Trigonal CaLaPS from first principles

CaLaPS was built from CaLaPSe (R3m) by replacing Se by S.

We optimised the atoms and lattice with plane-wave r2SCAN in our DFT code, keeping the symmetry. For comparison we relaxed it with the hybrid HSE06 (our DFT code) and PBEsol (our DFT code).

Computing times, on virtual CPUs of a shared AMD EPYC server
Method | k-points | One run
r2SCAN (our DFT code) | 7×7×7 | 20 s on 1 CPU
PBEsol (our DFT code) | 7×7×7 | 21 s on 1 CPU
MS2 (GPAW) | 7×7×7 | not given
TASK (GPAW) | 7×7×7 | not given
M08-SO (VASP) | 4×4×4 | not given
HSE06 (our DFT code) | 4×4×4 | 37 s on 1 CPU
One run is the wall time to compute the 4-atom cell from scratch, at fixed geometry with those k-points, plus any analysis of its bands, orbitals and charges, which differs between methods. Semilocal runs correct the energies, forces and stresses of HSE06 (our DFT code) for a coarse k-mesh, and a single run's time leaves them out.

The formation energy's elemental references include orthorhombic P and the S8 molecule. For the thermal conductivity, force constants were fitted to randomly displaced supercells, with k-meshes of their own, for the phonons' Boltzmann equation with three-phonon, four-phonon and isotope scattering. The crystal is perfect, ordered and at its 0 K volume, and conduction and scattering by electrons are left out. With r2SCAN or PBEsol, half of about 90 measured crystals came within a fifth and nine in ten within a factor of 2, not counting the softest and most anharmonic, for which no value is given. A learned potential lacks long-range dipole forces, and is typically 10 to 25% from DFT. The HSE06 k-mesh is coarse, which can put its gap about 0.05 eV off.

The crystal is trigonal (R3m). Its primitive cell in extended XYZ format, in Å:
4
Lattice="4.2109 0 0 -2.1055 -3.6468 0 0 2.4312 -6.7664" pbc="T T T"
P 2.105 -1.216 -1.62
Ca 2.105 -1.216 -6.712
S 0 0 -5.02
La 0 -2.431 -3.219

At 0 K, r2SCAN finds no imaginary vibration at the zone centre.

Property | Method and value
Band gap (eV) | r2SCAN gives 1.17, HSE06 gives 1.49, PBEsol gives 0.69
Formation energy (eV/atom) | r2SCAN gives −2.080, HSE06 gives −1.988, PBEsol gives −1.821
Volume per atom (Å³) | r2SCAN gives 25.98, HSE06 gives 25.84, PBEsol gives 24.96
Mean lattice thermal conductivity at 300 K (W/(m K)) | r2SCAN gives 6.24

In r2SCAN the gap is indirect; the valence edge is mainly P p; the conduction edge is mainly La d. M08-SO typically makes a semiconductor's gap 1.7 eV too wide. The hybrid M08-SO in the program VASP disagrees on the band gap, giving 3.36 eV.